Relaxed structures: ScCuP2Se6

In ScCuP2Se6, every Sc atom was replaced by Y, Gd, Er or Lu. Each began in the structure of ScCuP2Se6, and the atoms and the lattice relaxed within its symmetry.

YCuP2Se6 (P-31c), unstable to distortion according to a learned potential, relaxed in rev-vdW-DF2 (VASP):
{"group": "P-31c", "cell": {"a": 6.481, "c": 13.425}, "sites": [["Cu", "2c", "1/3", "2/3", 0.25], ["P", "4f", "1/3", "2/3", 0.6655], ["Se", "12i", 0.0065, 0.3545, 0.1198], ["Y", "2a", 0, 0, 0.25]]}

LuCuP2Se6 (P-31c), unstable to distortion according to a learned potential, relaxed in rev-vdW-DF2 (VASP):
{"group": "P-31c", "cell": {"a": 6.437, "c": 13.34}, "sites": [["Cu", "2c", "1/3", "2/3", 0.25], ["Lu", "2a", 0, 0, 0.25], ["P", "4f", "1/3", "2/3", 0.6653], ["Se", "12i", 0.0055, 0.3467, 0.1199]]}
